Hexagonal Ti2PBi from first principles

Ti2PBi was modelled from Ti2PSb (P63/mmc) by replacing Sb by Bi.

How was it computed?
r2SCAN: meta-GGA DFT (our DFT code), gave the structure
HSE06: hybrid DFT (our DFT code), at the r2SCAN geometry
PBEsol: plane-wave DFT (VASP), relaxed for itself

Computing times, on virtual CPUs of a shared AMD EPYC server
Method | k-points | One run
r2SCAN (our DFT code) | 12×12×3 | 29 s on 1 CPU
r2SCAN (VASP) | 12×12×3 | not given
PBEsol (VASP) | 12×12×3 | not given
MS2 (VASP) | 12×12×3 | not given
HSE06 (our DFT code) | 10×10×3 | 34 s on 6 CPUs
RPA@r2SCAN (VASP) | n/a | not given
One run is the wall time to compute the 8-atom cell from scratch, at fixed geometry with those k-points, plus any analysis of its bands, orbitals and charges, which differs between methods. The RPA's time for a cell covers about twenty starts of its program, on the primitive cell and several k-meshes, which count as one run.

The formation energy's elemental references include orthorhombic P. HSE06 tends to make a metal's bands too wide and its moments too large, so a GGA is often nearer to measurement. The density of states is a broadened average over interpolated bands, and can be 20% or more from the value at the Fermi level itself.

Where are the atoms?
The crystal is hexagonal (P63/mmc). Its primitive cell in JSON:
{"lattice_angstrom": [[1.8384, 3.1843, 0.0], [1.8384, -3.1843, 0.0], [0.0, 0.0, -12.8486]], "species": ["P", "P", "Ti", "Ti", "Ti", "Ti", "Bi", "Bi"], "fractional": [[0.0, 0.0, 0.0], [0.0, 0.0, 0.5], [0.3333, 0.6667, 0.5953], [0.6667, 0.3333, 0.4047], [0.6667, 0.3333, 0.0953], [0.3333, 0.6667, 0.9047], [0.3333, 0.6667, 0.25], [0.6667, 0.3333, 0.75]]}

What does the calculation predict?
Method | Formation energy (eV/atom) | Volume per atom (Å³) | Density of states at E_F (states/eV per atom) | Highest phonon at Γ (cm⁻¹)
r2SCAN | −0.858 | 18.80 | 0.38 | n/a
HSE06 | n/a | n/a | 0.27 | n/a
PBEsol | −0.838 | 18.26 | 0.44 | 422

It has no band gap in r2SCAN, and the states at the Fermi level are mainly Ti d. It has none in HSE06 either. VdW-DF2 in the program VASP disagrees on the volume per atom, giving 20.55 Å³.

What is known of its stability?
At 0 K, PBEsol finds no imaginary vibration at the zone centre. The RPA's numerical error is about 5 meV per atom in a crystal with a clear gap and 15 in one without, or at times three times that, so it doesn't resolve smaller differences. In RPA@r2SCAN (VASP), at the r2SCAN geometry, this crystal's formation energy from the elements is −0.815 eV/atom.